Ni4AgPdSn8 (C2/m)

Ni4AgPdSn8 was derived from Ni2AgSn4 (R-3m) by replacing 50% of the Ag by Pd in an ordered pattern.

Method
Our DFT code relaxed the cell in r2SCAN, with our DFT code's soft PAW datasets, plane waves to 500 eV, Gaussian smearing of 0.1 eV. A copy was also relaxed with the hybrid HSE06 (our DFT code) and PBEsol (our DFT code).

Computing times, on virtual CPUs of a shared AMD EPYC server
Method | k-points | One run
r2SCAN (our DFT code) | 7×4×7 | 94 s on 2 CPUs
r2SCAN (VASP) | 7×4×7 | not given
PBEsol (our DFT code) | 7×4×7 | 2 min on 1 CPU
r2SCAN+rVV10 (our DFT code) | 7×4×7 | 62 s on 2 CPUs
HSE06 (our DFT code) | 7×4×7 | 78 s on 16 CPUs
HISS (our DFT code) | 7×4×7 | 98 s on 16 CPUs
One run is the wall time to compute the 14-atom cell from scratch, at fixed geometry with those k-points, plus any analysis of its bands, orbitals and charges, which differs between methods.

The properties listed below are for a state with no moment on Ni. HSE06 tends to make a metal's bands too wide and its moments too large, so a GGA is often nearer to measurement. The density of states is a broadened average over interpolated bands, and can be 20% or more from the value at the Fermi level itself.

Structure
The crystal is monoclinic, C2/m (No. 12), with a = 17.978 Å, b = 4.183 Å, c = 7.296 Å, β = 97.6°. Its sites are Ni 4i (0.1508, 0, 0.052), 4i (0.3523, 0, 0.451); Pd 2a (0, 0, 0); Ag 2d (0, 1/2, 1/2); Sn 4i (0.3002, 0, 0.103), 4i (0.1983, 0, 0.401), 4i (0.0839, 0, 0.706), 4i (0.5812, 0, 0.184).

Properties
Property | Method and value
Formation energy (eV/atom) | r2SCAN gives −0.188, HSE06 gives −0.259, PBEsol gives −0.278
Volume per atom (Å³) | r2SCAN gives 19.42, HSE06 gives 19.32, PBEsol gives 19.10
Bulk modulus (GPa) | PBEsol gives 105
Density of states within 0.4 eV of E_F (states/eV per atom) | r2SCAN gives 0.34, HSE06 gives 0.28, PBEsol gives 0.37
Shear modulus (GPa) | PBEsol gives 47
Debye temperature from elasticity (K) | PBEsol gives 288

It has no band gap in r2SCAN, and the states at the Fermi level are mainly Sn p and Ni d. It has none in HSE06 or HISS either.

Stability
At 0 K, PBEsol finds no imaginary vibration at the zone centre.